Relaxed structures: TiO2

Films of TiO2 were cut with (001) or (100) faces. Each has the bulk's composition, and bare surfaces. The in-plane lattice was held at the bulk's, and all atoms relaxed.

The (100) surface of TiO2 (C2/m), 11.7 Å film, relaxed in PBE (VASP):
24
Lattice="3.7598 0 0 0 6.6258 0 0 0 23.3628" pbc="T T F"
O 0 2.583 6.597
O 0 6.169 6.941
Ti 0 4.236 7.35
O 1.88 4.354 7.727
Ti 0 1.1 7.786
O 1.88 1.351 8.4
O 0 3.61 9.169
Ti 1.88 3.838 9.667
O 0 0.652 9.817
Ti 1.88 0.664 10.308
O 1.88 5.4 10.415
O 1.88 2.514 11.01
O 1.88 0.521 12.353
O 1.88 4.261 12.948
Ti 1.88 2.371 13.055
O 0 2.383 13.546
Ti 1.88 5.823 13.696
O 0 6.051 14.194
O 1.88 1.685 14.963
Ti 0 1.936 15.577
O 1.88 5.307 15.635
Ti 0 5.425 16.012
O 0 3.492 16.421
O 0 0.453 16.766
